Relaxed structures: Ga5Al2PAs6

In Ga5Al2PAs6, one As atom in 18 (site 5 of 6) was replaced by Sb or Te. All runs used one cell of 42 atoms, in which the atoms and the lattice relaxed.

Ga5Al2PAs6 (Cm), relaxed in PBEsol (VASP):
{"group": "Cm", "cell": {"a": 6.902, "b": 3.984, "c": 22.886, "beta": 95.76}, "sites": [["Al", "2a", 0.2131, 0.5, 0.1391], ["Al", "2a", 0.357, 0.5, 0.5713], ["As", "2a", 0.1081, 0.5, 0.8233], ["As", "2a", 0.1782, 0, 0.535], ["As", "2a", 0.249, 0.5, 0.2471], ["As", "2a", 0.3224, 0, 0.9669], ["As", "2a", 0.393, 0.5, 0.6793], ["As", "2a", 0.4633, 0, 0.391], ["Ga", "2a", 0.0013, 0, 0.0034], ["Ga", "2a", 0.0719, 0.5, 0.7158], ["Ga", "2a", 0.1421, 0, 0.4273], ["Ga", "2a", 0.2869, 0, 0.8594], ["Ga", "2a", 0.4279, 0, 0.2836], ["P", "2a", 0.0359, 0, 0.1074]]}

Sb substituting for As (site 5 of 6) in Ga5Al2PAs6 (Cm), 1 in 18, relaxed in PBEsol (VASP):
42
Lattice="-6 -3.4641 0.0005 5.9993 -3.4628 -0.0002 1.9986 1.1539 22.8555" pbc="T T T"
As -3.988 -2.317 0.713
As -0.001 -2.295 0.712
As 3.985 -2.317 0.713
Ga -3.899 -2.366 3.157
Ga 3.9 -2.366 3.157
Ga 0.001 -2.193 3.157
Sb 0 -4.618 4.042
As -1.999 -1.155 4.042
As 2 -1.153 4.042
Ga -2 -1.155 6.509
Ga 1.999 -1.154 6.509
Ga -0.001 -4.618 6.633
As -2.02 -3.453 7.376
As 2.017 -3.453 7.375
As -0.001 -0.022 7.376
Al -2.013 -3.457 9.836
Al 2.012 -3.456 9.835
Al 0 -0.015 9.836
As 1.99 -5.767 10.653
As -0.001 -2.32 10.653
As 4.007 -2.304 10.653
Ga 1.994 -5.771 13.108
Ga -0.002 -2.314 13.108
Ga 4 -2.308 13.108
As -0.003 -4.62 13.933
As -2.001 -1.156 13.923
As 1.998 -1.155 13.923
Ga -0.002 -4.619 16.378
Ga -1.999 -1.156 16.371
Ga 1.999 -1.153 16.371
As -2.002 -3.463 17.201
As 2 -3.463 17.191
As -0.001 -0.002 17.201
Al 2 -3.463 19.649
Al -2.001 -3.463 19.662
Al 0 -0.001 19.662
P 1.998 -5.766 20.373
P 0.004 -2.313 20.373
P 3.994 -2.312 20.372
Ga 1.997 -5.769 22.742
Ga 0.002 -2.313 22.742
Ga 3.994 -2.312 22.741

Te substituting for As (site 5 of 6) in Ga5Al2PAs6 (Cm), 1 in 18, relaxed in PBEsol (VASP):
42
Lattice="-6.0179 -3.4745 0.0114 6.0353 -3.5046 -0.0057 1.9733 1.1393 22.8237" pbc="T T T"
As -4 -2.311 0.685
As 0.016 -2.318 0.679
As 4.031 -2.332 0.673
Ga -3.858 -2.41 3.111
Ga 3.856 -2.433 3.097
Ga 0.001 -2.147 3.106
Te 0.014 -4.651 4.04
As 4.031 -4.66 4.057
As 2.015 -1.168 4.057
Ga 4.004 -4.676 6.535
Ga 1.987 -1.183 6.535
Ga -0.009 -4.665 6.737
As -2.042 -3.48 7.367
As 2.03 -3.488 7.366
As -0.017 -0.038 7.362
Al -2.034 -3.494 9.845
Al 2.002 -3.503 9.843
Al -0.025 -0.024 9.839
As 1.998 -5.829 10.641
As -0.014 -2.345 10.641
As 4.011 -2.344 10.636
Ga 1.996 -5.835 13.112
Ga 3.999 -2.351 13.107
Ga -0.02 -2.343 13.112
As -0.009 -4.665 13.917
As -2.025 -1.17 13.911
As 1.992 -1.179 13.906
Ga -0.013 -4.667 16.37
Ga -2.03 -1.173 16.366
Ga 1.987 -1.182 16.361
As -2.019 -3.495 17.179
As 2 -3.505 17.169
As -0.019 -0.011 17.173
Al -2.023 -3.498 19.636
Al 1.995 -3.507 19.625
Al -0.023 -0.014 19.631
P 2.004 -5.829 20.34
P -0.011 -2.339 20.34
P 4.002 -2.349 20.332
Ga 3.997 -2.351 22.697
Ga -4.04 -2.337 22.71
Ga -0.026 -2.34 22.705
